Relaxed structures: K3BiAs6Se12

One point defect at a time was put into K3BiAs6Se12: As vacancy; Se-on-As antisite. The perfect cell has 44 atoms. Its lattice was held, and the atoms relaxed.

K3BiAs6Se12 (P-3), relaxed in r2SCAN+D3(BJ):
{"group": "P-3", "cell": {"a": 9.744, "c": 7.641}, "sites": [["As", "6g", 0.1562, 0.4549, 0.6318], ["Bi", "1b", 0, 0, 0.5], ["K", "1a", 0, 0, 0], ["K", "2d", "1/3", "2/3", 0.1716], ["Se", "6g", 0.0635, 0.7862, 0.2814], ["Se", "6g", 0.0946, 0.6288, 0.8059]]}

A neutral As vacancy in K3BiAs6Se12 (P-3), 44-atom cell, spin-polarized, relaxed in r2SCAN:
43
Lattice="9.8439 0 0 -4.922 8.5251 0 0 0 15.7873" pbc="T T T"
K 0.034 5.663 1.385
Se 7.075 3.316 1.544
Se 3.528 4.487 1.622
Se 4.308 0.819 1.766
Se 0.887 2.143 2.122
Se -3.437 6.786 2.232
Se 2.618 8.098 2.236
As 6.322 1.436 2.943
As 5.574 4.683 2.935
As 3.037 2.503 2.98
Bi 0.125 0.034 3.961
As 1.875 5.787 4.942
As -1.308 6.83 5.082
Se 2.468 0.331 5.614
Se 4.112 6.102 5.604
Se -0.547 3.037 5.655
Se 0.758 7.505 6.231
Se 1.488 3.853 6.448
Se -2.277 5.274 6.586
K 4.894 2.86 6.676
K 9.726 0.081 7.746
K -0.071 5.663 9.191
Se 4.123 0.796 9.462
Se 7.011 3.195 9.478
Se 3.479 4.503 9.495
Se 0.723 2.273 10.105
Se -3.425 6.725 10.076
Se 2.503 8.056 10.093
As 6.104 1.348 10.797
As 2.962 2.489 10.791
As 5.539 4.666 10.795
Bi 4.865 8.511 11.802
As -0.765 3.869 12.89
As 1.848 5.966 12.86
As -1.282 7.178 12.871
Se 2.353 0.496 13.538
Se 8.125 1.831 13.537
Se 4.093 6.154 13.513
Se 1.301 3.988 14.193
Se -2.199 5.353 14.212
Se 0.723 7.69 14.179
K 4.873 2.816 14.513
K 4.834 8.487 15.681

A neutral As vacancy in K3BiAs6Se12 (P-3), 44-atom cell, spin-polarized, relaxed in PBEsol:
43
Lattice="9.6617 0 0 -4.8308 8.3673 0 0 0 15.2128" pbc="T T T"
K -0.012 5.55 1.189
Se 6.971 3.26 1.478
Se 3.434 4.493 1.667
Se 4.195 0.77 1.77
Se 0.819 2.206 2.072
Se 2.54 7.864 2.227
Se -3.281 6.687 2.265
As 6.216 1.445 2.913
As 2.961 2.464 3.028
As 5.468 4.618 3.008
Bi 0.057 0.142 3.871
As 1.833 5.774 4.578
As -1.252 6.833 4.735
Se 4.08 5.907 5.35
Se 2.465 0.477 5.416
Se -0.671 3.053 5.367
Se 1.46 3.771 6.037
Se 0.794 7.447 6
Se -2.318 5.232 6.169
K 4.848 2.727 6.544
K 9.532 0.055 7.511
K -0.067 5.513 8.694
Se 3.981 0.719 9.193
Se 6.958 3.06 9.174
Se 3.434 4.457 9.173
Se 0.649 2.326 9.804
Se -3.213 6.57 9.759
Se 2.391 7.756 9.793
As 5.994 1.283 10.546
As 2.908 2.446 10.539
As 5.46 4.548 10.521
Bi 4.781 8.329 11.381
As 1.829 5.813 12.243
As -1.25 7.022 12.247
As -0.75 3.764 12.288
Se 2.365 0.555 12.988
Se 7.882 1.75 13
Se 4.088 5.922 12.965
Se 1.283 3.826 13.632
Se -2.209 5.259 13.637
Se 0.775 7.553 13.585
K 4.76 2.754 14.142
K 4.771 8.282 15.132

A neutral As vacancy in K3BiAs6Se12 (P-3), 44-atom cell, spin-polarized, relaxed in r2SCAN+D3(BJ):
43
Lattice="9.7444 0 0 -4.8722 8.4389 0 0 0 15.2813" pbc="T T T"
K 0.016 5.591 1.41
Se 7.039 3.246 1.46
Se 3.512 4.483 1.512
Se 4.24 0.802 1.676
Se 0.85 2.171 2.009
Se -3.328 6.717 2.161
Se 2.557 7.946 2.19
As 6.247 1.405 2.87
As 2.995 2.509 2.877
As 5.542 4.631 2.853
Bi 0.12 0.062 3.846
As 1.861 5.73 4.792
As -1.257 6.827 4.9
Se -0.599 3.01 5.434
Se 2.465 0.392 5.478
Se 4.103 6.002 5.451
Se 0.793 7.462 6.105
Se 1.438 3.785 6.277
Se -2.27 5.242 6.343
K 4.88 2.782 6.37
K 9.534 0.142 7.483
K -0.084 5.612 8.956
Se 4.047 0.781 9.121
Se 6.974 3.124 9.106
Se 3.457 4.485 9.125
Se -3.346 6.675 9.693
Se 0.684 2.307 9.786
Se 2.44 7.915 9.782
As 5.512 4.623 10.42
As 6.028 1.328 10.461
As 2.931 2.492 10.452
Bi 4.823 8.42 11.425
As 1.833 5.87 12.441
As -0.779 3.827 12.492
As -1.255 7.113 12.468
Se 2.356 0.532 13.136
Se 7.995 1.796 13.131
Se 4.086 6.021 13.076
Se 1.279 3.909 13.797
Se -2.2 5.32 13.824
Se 0.756 7.606 13.773
K 4.826 2.775 14.005
K 4.771 8.354 15.187

A neutral Se-on-As antisite in K3BiAs6Se12 (P-3), 44-atom cell, relaxed in r2SCAN:
44
Lattice="9.8439 0 0 -4.922 8.5251 0 0 0 15.7873" pbc="T T T"
K 0.004 5.628 1.275
Se 4.088 0.749 1.493
Se 3.531 4.466 1.538
Se 7.036 3.146 1.551
Se 0.72 2.312 2.241
Se -3.372 6.657 2.198
Se 2.49 7.947 2.157
As 6.107 1.265 2.829
As 2.977 2.461 2.844
As 5.559 4.582 2.873
Bi 4.868 8.397 3.864
As -1.207 7.091 4.898
As 1.961 5.782 5.181
Se -0.783 3.643 5.42
Se 7.812 1.66 5.53
Se 2.408 0.401 5.56
Se 4.254 6.224 5.668
Se 0.742 7.65 6.246
Se -2.225 5.328 6.307
K 4.803 2.841 6.652
Se 1.676 4.098 6.811
K -0.031 0.181 7.813
K 0.009 5.792 9.292
Se 7.108 3.265 9.449
Se 4.193 0.883 9.487
Se 3.61 4.597 9.541
Se 0.821 2.38 10.145
Se -3.289 6.785 10.069
Se 2.575 8.109 10.093
As 6.206 1.422 10.777
As 3.062 2.585 10.828
As 5.687 4.732 10.817
Bi 0.04 0.054 11.813
As 1.938 6.051 12.848
As -0.666 3.923 12.859
As -1.206 7.221 12.882
Se 2.412 0.53 13.547
Se 8.25 1.873 13.526
Se 4.179 6.248 13.52
Se 1.401 4.049 14.154
Se -2.115 5.375 14.204
Se 0.795 7.748 14.189
K 4.94 2.856 14.472
K -0.008 0.043 15.756

A neutral Se-on-As antisite in K3BiAs6Se12 (P-3), 44-atom cell, relaxed in PBEsol:
44
Lattice="9.6617 0 0 -4.8308 8.3673 0 0 0 15.2128" pbc="T T T"
K 0.01 5.52 1.097
Se 7.004 3.048 1.495
Se 3.506 4.463 1.543
Se 3.992 0.697 1.557
Se -3.143 6.562 2.14
Se 2.452 7.709 2.154
Se 0.687 2.373 2.266
As 6.058 1.257 2.863
As 2.965 2.447 2.912
As 5.539 4.512 2.877
Bi 4.832 8.305 3.751
As -1.192 7.039 4.545
As 1.937 5.72 4.718
Se 2.437 0.566 5.334
Se -0.708 3.669 5.284
Se 7.737 1.577 5.391
Se 4.25 5.949 5.378
Se 0.84 7.555 5.909
Se -2.315 5.405 5.999
Se 1.611 3.974 6.368
K 4.807 2.753 6.534
K -4.824 8.36 7.572
K -0.037 5.673 8.781
Se 4.007 0.801 9.192
Se 6.981 3.147 9.191
Se 3.49 4.553 9.19
Se 0.681 2.402 9.773
Se -3.136 6.617 9.82
Se 2.425 7.829 9.795
As 6.028 1.353 10.538
As 2.93 2.532 10.533
As 5.505 4.607 10.57
Bi -0.008 0.043 11.393
As -0.694 3.842 12.239
As 1.879 5.925 12.257
As -1.2 7.097 12.263
Se 2.398 0.628 12.983
Se 7.944 1.831 12.979
Se 4.132 6.041 13.001
Se 1.343 3.887 13.581
Se -2.162 5.306 13.61
Se 0.807 7.629 13.634
K 4.821 2.793 14.088
K 0.002 0.086 15.192

A neutral Se-on-As antisite in K3BiAs6Se12 (P-3), 44-atom cell, relaxed in r2SCAN+D3(BJ):
44
Lattice="9.7444 0 0 -4.8722 8.4389 0 0 0 15.2813" pbc="T T T"
K -0.015 5.591 1.305
Se 3.987 0.743 1.389
Se 6.975 3.074 1.429
Se 3.512 4.463 1.478
Se -3.258 6.582 2.146
Se 2.444 7.81 2.093
Se 0.678 2.355 2.195
As 6.018 1.23 2.725
As 2.946 2.461 2.78
As 5.545 4.515 2.799
Bi 4.835 8.298 3.773
As -1.124 7.08 4.783
Se -0.878 3.679 4.878
As 1.958 5.719 5.063
Se 7.731 1.703 5.342
Se 2.414 0.454 5.432
Se 4.248 6.13 5.554
Se -2.146 5.282 6.118
Se 0.802 7.601 6.186
K 4.757 2.824 6.368
Se 1.635 3.953 6.578
K -0.041 0.244 7.577
K 0.015 5.685 9.015
Se 4.102 0.861 9.138
Se 7.06 3.19 9.105
Se 3.573 4.569 9.137
Se -3.202 6.716 9.704
Se 0.772 2.41 9.844
Se 2.511 7.961 9.761
As 6.115 1.379 10.438
As 5.635 4.681 10.447
As 3.028 2.591 10.477
Bi 0.032 0.042 11.439
As -0.685 3.874 12.469
As 1.919 5.949 12.45
As -1.191 7.145 12.466
Se 2.409 0.565 13.12
Se 8.109 1.831 13.123
Se 4.163 6.129 13.117
Se 1.365 3.968 13.784
Se -2.132 5.337 13.81
Se 0.808 7.669 13.778
K 4.875 2.833 13.939
K 0.013 0.038 15.277
